Relaxed structures: CaRuBi2O8

In CaRuBi2O8, one O atom in 16 (site 1 of 3) was replaced by N or F. All runs used one cell of 24 atoms, in which the atoms and the lattice relaxed.

CaRuBi2O8 (P2/m), relaxed in r2SCAN:
{"group": "P2/m", "cell": {"a": 4.887, "b": 6.762, "c": 4.925, "beta": 91.27}, "sites": [["Bi", "2l", 0.5, 0.2518, 0.5], ["Ca", "1a", 0, 0, 0], ["O", "2m", 0.3046, 0, 0.67], ["O", "2n", 0.2578, 0.5, 0.7152], ["O", "4o", 0.2019, 0.2863, 0.1763], ["Ru", "1b", 0, 0.5, 0]]}

CaRuBi2O8 (P2/m), relaxed in r2SCAN+rVV10:
{"group": "P2/m", "cell": {"a": 4.832, "b": 6.728, "c": 4.905, "beta": 91.25}, "sites": [["Bi", "2l", 0.5, 0.2526, 0.5], ["Ca", "1a", 0, 0, 0], ["O", "2m", 0.2917, 0, 0.6572], ["O", "2n", 0.2489, 0.5, 0.6997], ["O", "4o", 0.2146, 0.2857, 0.1644], ["Ru", "1b", 0, 0.5, 0]]}

N substituting for O (site 1 of 3) in CaRuBi2O8 (P2/m), 1 in 16, relaxed in r2SCAN:
24
Lattice="-4.7683 0 -4.9035 4.9242 0 -4.8761 -4.8462 -6.7643 -0.0137" pbc="T T T"
Ca 0.239 0 -9.527
O -3.63 -4.704 -8.982
O -1.144 -3.408 -8.333
Bi -2.241 -5.109 -7.331
Bi -2.386 -1.711 -7.302
N 1.28 0 -6.985
O -3.512 -3.425 -6.366
O -3.14 0 -6.266
O -5.749 -4.824 -5.76
O -0.887 -4.838 -5.695
O -0.903 -1.94 -5.746
Ru -4.773 -3.399 -4.901
Ru 0.073 -3.365 -4.888
Ca 0.129 0 -4.943
O -3.804 -4.848 -4.063
O -3.708 -2.06 -4.092
O 1.042 -1.916 -4.049
O 3.124 0 -3.455
O -1.222 -3.356 -3.443
O -1.115 0 -3.104
Bi -2.464 -5.054 -2.412
Bi -2.319 -1.655 -2.442
O -3.59 -3.339 -1.476
O -0.965 -1.926 -0.805

N substituting for O (site 1 of 3) in CaRuBi2O8 (P2/m), 1 in 16, relaxed in PBEsol:
24
Lattice="-4.7824 0 -4.9251 4.9183 0 -4.8776 -4.8503 -6.7588 -0.0237" pbc="T T T"
Ca 0.236 0 -9.54
O -3.645 -4.694 -9.025
O -1.125 -3.405 -8.348
Bi -2.269 -5.104 -7.347
Bi -2.397 -1.709 -7.333
N 1.237 0 -7.014
O -3.567 -3.421 -6.401
O -3.145 0 -6.277
O -5.769 -4.814 -5.756
O -0.902 -4.819 -5.683
O -0.919 -1.945 -5.733
Ru -4.79 -3.4 -4.925
Ru 0.06 -3.359 -4.902
Ca 0.115 0 -4.945
O -3.807 -4.832 -4.113
O -3.713 -2.065 -4.124
O 1.043 -1.927 -4.089
O 3.108 0 -3.496
O -1.193 -3.354 -3.446
O -1.107 0 -3.09
Bi -2.465 -5.05 -2.431
Bi -2.337 -1.655 -2.446
O -3.635 -3.338 -1.5
O -0.97 -1.94 -0.782

N substituting for O (site 1 of 3) in CaRuBi2O8 (P2/m), 1 in 16, relaxed in r2SCAN+rVV10:
24
Lattice="-4.7342 0 -4.8862 4.8796 0 -4.8497 -4.8069 -6.753 -0.0183" pbc="T T T"
Ca 0.228 0 -9.489
O -3.583 -4.7 -8.971
O -1.132 -3.399 -8.268
Bi -2.239 -5.101 -7.294
Bi -2.371 -1.709 -7.275
N 1.231 0 -6.977
O -3.501 -3.417 -6.373
O -3.095 0 -6.222
O -5.725 -4.817 -5.723
O -0.907 -4.835 -5.65
O -0.918 -1.936 -5.704
Ru -4.74 -3.39 -4.882
Ru 0.067 -3.363 -4.864
Ca 0.117 0 -4.916
O -3.756 -4.839 -4.071
O -3.655 -2.053 -4.103
O 1.051 -1.914 -4.053
O 3.074 0 -3.462
O -1.204 -3.354 -3.4
O -1.077 0 -3.046
Bi -2.443 -5.044 -2.407
Bi -2.312 -1.652 -2.426
O -3.574 -3.336 -1.505
O -0.98 -1.919 -0.782
